Relaxed structures: Mo2VReS8

Biaxial strain was applied to Mo2VReS8 in the (010) plane. Positive strain is tensile. Indices refer to the conventional cell of the ordered crystal (Pmm2). The atoms and the rest of the lattice relaxed, so that the only stress is the imposed one.

Mo2VReS8 (Pmm2), relaxed in LDA (SIESTA):
{"group": "Pmm2", "cell": {"a": 3.12, "b": 11.535, "c": 5.4}, "sites": [["Mo", "1c", 0.5, 0, 0.1716], ["Mo", "1d", 0.5, 0.5, 0.8341], ["Re", "1a", 0, 0, 0.66], ["S", "2g", 0, 0.1375, 0.3335], ["S", "2g", 0, 0.3679, 0.6608], ["S", "2h", 0.5, 0.1344, 0.8309], ["S", "2h", 0.5, 0.3703, 0.1747], ["V", "1b", 0, 0.5, 0.3345]]}

Mo2VReS8 (Pmm2), +1% biaxial strain in the (010) plane, relaxed in PBE+D3(BJ) (VASP):
{"group": "Pmm2", "cell": {"a": 3.178, "b": 11.601, "c": 5.496}, "sites": [["Mo", "1c", 0.5, 0, 0.1708], ["Mo", "1d", 0.5, 0.5, 0.8344], ["Re", "1a", 0, 0, 0.6609], ["S", "2g", 0, 0.135, 0.3339], ["S", "2g", 0, 0.3696, 0.6612], ["S", "2h", 0.5, 0.1318, 0.8303], ["S", "2h", 0.5, 0.372, 0.1745], ["V", "1b", 0, 0.5, 0.3341]]}

Mo2VReS8 (Pmm2), +1% biaxial strain in the (010) plane, relaxed in LDA (SIESTA):
{"group": "Pmm2", "cell": {"a": 3.151, "b": 11.504, "c": 5.455}, "sites": [["Mo", "1c", 0.5, 0, 0.1716], ["Mo", "1d", 0.5, 0.5, 0.8342], ["Re", "1a", 0, 0, 0.6602], ["S", "2g", 0, 0.1365, 0.3339], ["S", "2g", 0, 0.3685, 0.6609], ["S", "2h", 0.5, 0.1332, 0.8305], ["S", "2h", 0.5, 0.3708, 0.1745], ["V", "1b", 0, 0.5, 0.3343]]}

Mo2VReS8 (Pmm2), +2% biaxial strain in the (010) plane, relaxed in PBE+D3(BJ) (VASP):
{"group": "Pmm2", "cell": {"a": 3.209, "b": 11.586, "c": 5.55}, "sites": [["Mo", "1c", 0.5, 0, 0.1702], ["Mo", "1d", 0.5, 0.5, 0.8347], ["Re", "1a", 0, 0, 0.6614], ["S", "2g", 0, 0.1339, 0.3342], ["S", "2g", 0, 0.3704, 0.6616], ["S", "2h", 0.5, 0.1307, 0.8296], ["S", "2h", 0.5, 0.3726, 0.1744], ["V", "1b", 0, 0.5, 0.334]]}

Mo2VReS8 (Pmm2), +2% biaxial strain in the (010) plane, relaxed in LDA (SIESTA):
{"group": "Pmm2", "cell": {"a": 3.182, "b": 11.478, "c": 5.509}, "sites": [["Mo", "1c", 0.5, 0, 0.1711], ["Mo", "1d", 0.5, 0.5, 0.8345], ["Re", "1a", 0, 0, 0.6603], ["S", "2g", 0, 0.1355, 0.3341], ["S", "2g", 0, 0.3692, 0.6614], ["S", "2h", 0.5, 0.1322, 0.8298], ["S", "2h", 0.5, 0.3714, 0.1746], ["V", "1b", 0, 0.5, 0.3345]]}

Mo2VReS8 (Pmm2), +3% biaxial strain in the (010) plane, relaxed in PBE+D3(BJ) (VASP):
{"group": "Pmm2", "cell": {"a": 3.241, "b": 11.575, "c": 5.605}, "sites": [["Mo", "1c", 0.5, 0, 0.1698], ["Mo", "1d", 0.5, 0.5, 0.835], ["Re", "1a", 0, 0, 0.6618], ["S", "2g", 0, 0.1328, 0.3345], ["S", "2g", 0, 0.3712, 0.6619], ["S", "2h", 0.5, 0.1296, 0.8291], ["S", "2h", 0.5, 0.3732, 0.1743], ["V", "1b", 0, 0.5, 0.3337]]}

Mo2VReS8 (Pmm2), +3% biaxial strain in the (010) plane, relaxed in LDA (SIESTA):
{"group": "Pmm2", "cell": {"a": 3.213, "b": 11.454, "c": 5.563}, "sites": [["Mo", "1c", 0.5, 0, 0.1705], ["Mo", "1d", 0.5, 0.5, 0.8349], ["Re", "1a", 0, 0, 0.6606], ["S", "2g", 0, 0.1345, 0.3343], ["S", "2g", 0, 0.3698, 0.6618], ["S", "2h", 0.5, 0.1312, 0.8291], ["S", "2h", 0.5, 0.3719, 0.1746], ["V", "1b", 0, 0.5, 0.3344]]}

Mo2VReS8 (Pmm2), +3% biaxial strain in the (010) plane, other dimensions held, relaxed in PBE+D3(BJ) (VASP):
{"group": "Pmm2", "cell": {"a": 3.241, "b": 11.623, "c": 5.605}, "sites": [["Mo", "1c", 0.5, 0, 0.1702], ["Mo", "1d", 0.5, 0.5, 0.8347], ["Re", "1a", 0, 0, 0.6619], ["S", "2g", 0, 0.1323, 0.3348], ["S", "2g", 0, 0.3716, 0.6616], ["S", "2h", 0.5, 0.1291, 0.8294], ["S", "2h", 0.5, 0.3736, 0.1741], ["V", "1b", 0, 0.5, 0.3334]]}

Mo2VReS8 (Pmm2), +3% biaxial strain in the (010) plane, other dimensions held, relaxed in LDA (SIESTA):
{"group": "Pmm2", "cell": {"a": 3.213, "b": 11.541, "c": 5.563}, "sites": [["Mo", "1c", 0.5, 0, 0.1708], ["Mo", "1d", 0.5, 0.5, 0.8347], ["Re", "1a", 0, 0, 0.6606], ["S", "2g", 0, 0.1336, 0.3345], ["S", "2g", 0, 0.3706, 0.6616], ["S", "2h", 0.5, 0.1302, 0.8292], ["S", "2h", 0.5, 0.3727, 0.1745], ["V", "1b", 0, 0.5, 0.3342]]}
